Relaxed structures: Rh3BSn

Films of Rh3BSn were cut with (100) or (101) faces. Each has the bulk's composition, and bare surfaces. Indices refer to the conventional cell of the ordered crystal (P4/mbm). The in-plane lattice was held at the bulk's, and all atoms relaxed.

Rh3BSn (P4/mbm), relaxed in PBEsol:
{"group": "P4/mbm", "cell": {"a": 5.699, "c": 4.223}, "sites": [["B", "2b", 0, 0, 0.5], ["Rh", "2a", 0, 0, 0], ["Rh", "4h", 0.1935, 0.6935, 0.5], ["Sn", "2d", 0, 0.5, 0]]}

The (100) surface of Rh3BSn (P4/mbm), 11.4 Å film, relaxed in r2SCAN:
20
Lattice="5.7219 0 0 0 4.2488 0 0 0 23.753" pbc="T T F"
Rh 4.025 2.124 6.662
Sn 2.843 0 7.537
B 0.032 2.124 7.497
Rh 0.069 0 7.823
Rh 1.766 2.124 8.657
Rh 4.584 2.124 9.337
Rh 2.848 0 10.391
Sn 5.671 0 10.485
B 2.843 2.124 10.453
Rh 1.068 2.124 11.531
Rh 3.929 2.124 12.222
Sn 2.81 0 13.268
B 5.704 2.124 13.3
Rh 5.709 0 13.362
Rh 1.723 2.124 14.416
Rh 4.627 2.124 15.096
Rh 2.93 0 15.93
Sn 5.704 0 16.216
B 2.893 2.124 16.256
Rh 1.164 2.124 17.091

The (100) surface of Rh3BSn (P4/mbm), 11.4 Å film, relaxed in PBEsol:
20
Lattice="5.6985 0 0 0 4.2232 0 0 0 23.753" pbc="T T F"
Rh 4.001 2.112 6.682
B 0.043 2.112 7.489
Sn 2.827 0 7.566
Rh 0.054 0 7.829
Rh 1.741 2.112 8.691
Rh 4.561 2.112 9.33
Rh 2.834 0 10.403
Sn 5.651 0 10.493
B 2.845 2.112 10.458
Rh 1.088 2.112 11.546
Rh 3.937 2.112 12.207
Sn 2.802 0 13.26
Rh 5.683 0 13.35
B 5.694 2.112 13.295
Rh 1.711 2.112 14.423
Rh 4.59 2.112 15.062
Rh 2.903 0 15.924
Sn 5.676 0 16.187
B 2.893 2.112 16.264
Rh 1.152 2.112 17.071

The (101) surface of Rh3BSn (P4/mbm), 10.2 Å film, relaxed in r2SCAN:
30
Lattice="5.7219 0 0 0 7.1269 0 0 0 22.7958" pbc="T T F"
Rh 4.531 4.31 6.576
B 0.064 5.674 7.023
Sn 5.622 2.001 7.238
Rh 2.686 2.197 7.249
Rh 1.409 6.734 8.067
Rh 4.378 6.811 8.159
Sn 2.808 4.549 8.598
B 2.906 0.989 8.762
Rh 0.025 4.488 8.936
Rh 1.178 1.982 9.558
Rh 4.008 2.425 9.833
Sn 5.717 6.878 10.503
B 0.019 3.331 10.632
Rh 2.848 7.032 10.635
Rh 1.854 4.259 11.069
Rh 4.715 4.714 11.727
Rh 5.709 1.942 12.161
B 2.88 5.643 12.164
Sn 2.856 2.096 12.293
Rh 1.147 6.549 12.962
Rh 4.039 6.992 13.238
Rh 2.886 4.485 13.86
B 0.045 0.858 14.034
Sn 5.669 4.425 14.198
Rh 1.517 2.162 14.637
Rh 4.27 2.24 14.729
Rh 5.547 6.776 15.547
Sn 2.761 6.973 15.558
B 2.925 3.3 15.772
Rh 1.67 4.664 16.22

The (101) surface of Rh3BSn (P4/mbm), 10.2 Å film, relaxed in PBEsol:
30
Lattice="5.6985 0 0 0 7.0928 0 0 0 22.7958" pbc="T T F"
Rh 4.485 4.266 6.618
B 0.071 5.619 7.043
Sn 5.595 1.98 7.275
Rh 2.669 2.201 7.276
Rh 1.395 6.716 8.089
Rh 4.358 6.76 8.15
Sn 2.799 4.534 8.659
B 2.895 0.968 8.759
Rh 0.036 4.463 8.941
Rh 1.205 1.971 9.596
Rh 4.017 2.384 9.833
Sn 5.688 6.856 10.515
B 0.013 3.304 10.624
Rh 2.858 6.958 10.607
Rh 1.807 4.244 11.114
Rh 4.656 4.687 11.682
Rh 0.009 1.973 12.188
B 2.862 5.627 12.171
Sn 2.838 2.075 12.28
Rh 1.168 6.547 12.962
Rh 4.054 6.96 13.199
Rh 2.885 4.468 13.855
B 0.046 0.87 14.036
Sn 5.648 4.397 14.136
Rh 1.508 2.17 14.645
Rh 4.244 2.215 14.706
Rh 5.518 6.729 15.52
Sn 2.745 6.95 15.521
B 2.92 3.311 15.753
Rh 1.636 4.665 16.177
